Relaxed structures: Na4GaI5

In Na4GaI5, a fraction x of the I atoms was replaced by Cl. Every composition used one cell of 10 atoms with 5 of these sites, and the atoms and the lattice relaxed.

Na4GaI5 (C2/m), relaxed in r2SCAN (our DFT code):
{"group": "C2/m", "cell": {"a": 15.255, "b": 4.59, "c": 11.27, "beta": 119.53}, "sites": [["Ga", "2a", 0, 0, 0], ["I", "2c", 0, 0, 0.5], ["I", "4i", 0.1033, 0.5, 0.8972], ["I", "4i", 0.2018, 0, 0.3047], ["Na", "4i", 0.0979, 0.5, 0.3983], ["Na", "4i", 0.2017, 0, 0.7979]]}

Na4GaI5 (C2/m), relaxed in r2SCAN+rVV10 (our DFT code):
{"group": "C2/m", "cell": {"a": 15.098, "b": 4.542, "c": 11.155, "beta": 119.54}, "sites": [["Ga", "2a", 0, 0, 0], ["I", "2c", 0, 0, 0.5], ["I", "4i", 0.1036, 0.5, 0.8972], ["I", "4i", 0.2018, 0, 0.305], ["Na", "4i", 0.0976, 0.5, 0.398], ["Na", "4i", 0.2019, 0, 0.7977]]}

Na4GaI5 (C2/m), relaxed in OFR2 (VASP):
{"group": "C2/m", "cell": {"a": 15.004, "b": 4.501, "c": 11.043, "beta": 119.53}, "sites": [["Ga", "2a", 0, 0, 0], ["I", "2c", 0, 0, 0.5], ["I", "4i", 0.1034, 0.5, 0.8974], ["I", "4i", 0.2015, 0, 0.3048], ["Na", "4i", 0.0982, 0.5, 0.3983], ["Na", "4i", 0.2021, 0, 0.7969]]}

Na4GaI5 (C2/m), relaxed in rev-vdW-DF2 (CP2K):
{"group": "C2/m", "cell": {"a": 15.216, "b": 4.577, "c": 11.292, "beta": 119.58}, "sites": [["Ga", "2a", 0, 0, 0], ["I", "2c", 0, 0, 0.5], ["I", "4i", 0.1031, 0.5, 0.8947], ["I", "4i", 0.2011, 0, 0.3049], ["Na", "4i", 0.1002, 0.5, 0.4036], ["Na", "4i", 0.2045, 0, 0.7999]]}

Na4GaI3Cl2 (Cm), relaxed in PBEsol (our DFT code):
{"group": "Cm", "cell": {"a": 14.423, "b": 4.309, "c": 10.708, "beta": 119.53}, "sites": [["Cl", "2a", 0.1037, 0.5, 0.8961], ["Cl", "2a", 0.2105, 0, 0.3134], ["Ga", "2a", 0.0088, 0, 0.0009], ["I", "2a", 0.0008, 0, 0.49], ["I", "2a", 0.3027, 0.5, 0.7085], ["I", "2a", 0.3975, 0, 0.1001], ["Na", "2a", 0.1159, 0.5, 0.3888], ["Na", "2a", 0.1828, 0, 0.8089], ["Na", "2a", 0.2738, 0.5, 0.1937], ["Na", "2a", 0.4035, 0, 0.5997]]}

Na4GaI3Cl2 (Cm), relaxed in r2SCAN+rVV10 (our DFT code):
{"group": "Cm", "cell": {"a": 14.374, "b": 4.311, "c": 10.749, "beta": 119.62}, "sites": [["Cl", "2a", 0.2868, 0.5, 0.6803], ["Cl", "2a", 0.3965, 0, 0.11], ["Ga", "2a", 0.4931, 0.5, 0.0003], ["I", "2a", 0.1053, 0.5, 0.8991], ["I", "2a", 0.1962, 0, 0.2917], ["I", "2a", 0.4988, 0.5, 0.5103], ["Na", "2a", 0.094, 0.5, 0.3988], ["Na", "2a", 0.2282, 0, 0.8057], ["Na", "2a", 0.3169, 0.5, 0.193], ["Na", "2a", 0.3842, 0, 0.6109]]}

Na4GaI2Cl3 (Cm), relaxed in PBEsol (our DFT code):
{"group": "Cm", "cell": {"a": 14.084, "b": 4.215, "c": 10.408, "beta": 119.46}, "sites": [["Cl", "2a", 0.1999, 0, 0.3006], ["Cl", "2a", 0.2968, 0.5, 0.6895], ["Cl", "2a", 0.3916, 0, 0.1106], ["Ga", "2a", 0.494, 0.5, 0.0119], ["I", "2a", 0.0058, 0, 0.5056], ["I", "2a", 0.0987, 0.5, 0.8986], ["Na", "2a", 0.1044, 0.5, 0.3805], ["Na", "2a", 0.2294, 0, 0.8086], ["Na", "2a", 0.3017, 0.5, 0.2044], ["Na", "2a", 0.3778, 0, 0.5899]]}

Na4GaI2Cl3 (Cm), relaxed in r2SCAN+rVV10 (our DFT code):
{"group": "Cm", "cell": {"a": 14.031, "b": 4.215, "c": 10.416, "beta": 119.42}, "sites": [["Cl", "2a", 0.1102, 0.5, 0.8863], ["Cl", "2a", 0.2056, 0, 0.3161], ["Cl", "2a", 0.2996, 0.5, 0.6988], ["Ga", "2a", 0.0051, 0, 0.9874], ["I", "2a", 0.3998, 0, 0.1016], ["I", "2a", 0.4943, 0.5, 0.4947], ["Na", "2a", 0.122, 0.5, 0.4107], ["Na", "2a", 0.1986, 0, 0.794], ["Na", "2a", 0.2693, 0.5, 0.1919], ["Na", "2a", 0.3955, 0, 0.6186]]}

Na4GaICl4 (C2/m), relaxed in PBEsol (our DFT code):
{"group": "C2/m", "cell": {"a": 13.732, "b": 4.125, "c": 10.143, "beta": 119.42}, "sites": [["Cl", "4i", 0.1057, 0.5, 0.8995], ["Cl", "4i", 0.204, 0, 0.3007], ["Ga", "2a", 0, 0, 0], ["I", "2c", 0, 0, 0.5], ["Na", "4i", 0.1091, 0.5, 0.384], ["Na", "4i", 0.2094, 0, 0.8145]]}

Na4GaICl4 (C2/m), relaxed in r2SCAN+rVV10 (our DFT code):
{"group": "C2/m", "cell": {"a": 13.734, "b": 4.115, "c": 10.113, "beta": 119.43}, "sites": [["Cl", "4i", 0.1078, 0.5, 0.8981], ["Cl", "4i", 0.2051, 0, 0.3032], ["Ga", "2a", 0, 0, 0], ["I", "2c", 0, 0, 0.5], ["Na", "4i", 0.1089, 0.5, 0.3846], ["Na", "4i", 0.2099, 0, 0.8136]]}

Na4GaCl5 (C2/m), relaxed in r2SCAN (our DFT code):
{"group": "C2/m", "cell": {"a": 13.43, "b": 4.009, "c": 9.946, "beta": 119.77}, "sites": [["Cl", "2c", 0, 0, 0.5], ["Cl", "4i", 0.1086, 0.5, 0.8909], ["Cl", "4i", 0.204, 0, 0.3115], ["Ga", "2a", 0, 0, 0], ["Na", "4i", 0.0959, 0.5, 0.3987], ["Na", "4i", 0.2035, 0, 0.7949]]}

Na4GaCl5 (C2/m), relaxed in r2SCAN+rVV10 (our DFT code):
{"group": "C2/m", "cell": {"a": 13.333, "b": 3.974, "c": 9.876, "beta": 119.82}, "sites": [["Cl", "2c", 0, 0, 0.5], ["Cl", "4i", 0.1092, 0.5, 0.8909], ["Cl", "4i", 0.204, 0, 0.3121], ["Ga", "2a", 0, 0, 0], ["Na", "4i", 0.0955, 0.5, 0.3981], ["Na", "4i", 0.2041, 0, 0.7948]]}

Na4GaCl5 (C2/m), relaxed in OFR2 (VASP):
{"group": "C2/m", "cell": {"a": 13.182, "b": 3.936, "c": 9.762, "beta": 119.79}, "sites": [["Cl", "2c", 0, 0, 0.5], ["Cl", "4i", 0.1095, 0.5, 0.892], ["Cl", "4i", 0.2044, 0, 0.3124], ["Ga", "2a", 0, 0, 0], ["Na", "4i", 0.0947, 0.5, 0.396], ["Na", "4i", 0.2031, 0, 0.7935]]}
